Relaxed structures: InBr

In a sheet of InBr, every In atom was replaced by K or Tl. Each began in the structure of InBr, and the atoms and the in-plane lattice relaxed within its symmetry.

A sheet of KBr, relaxed in PBE (Quantum ESPRESSO):
4
Lattice="4.6514 0 0 0 4.6514 0 0 0 16.924" pbc="T T F"
Br 1.163 0 6.746
K 3.489 2.326 6.851
K 1.163 0 10.073
Br 3.489 2.326 10.178

A sheet of TlBr, relaxed in PBE (Quantum ESPRESSO):
4
Lattice="4.7404 0 0 0 4.7404 0 0 0 16.4453" pbc="T T F"
Tl 3.555 2.37 6.565
Br 1.185 0 6.738
Br 3.555 2.37 9.708
Tl 1.185 0 9.881
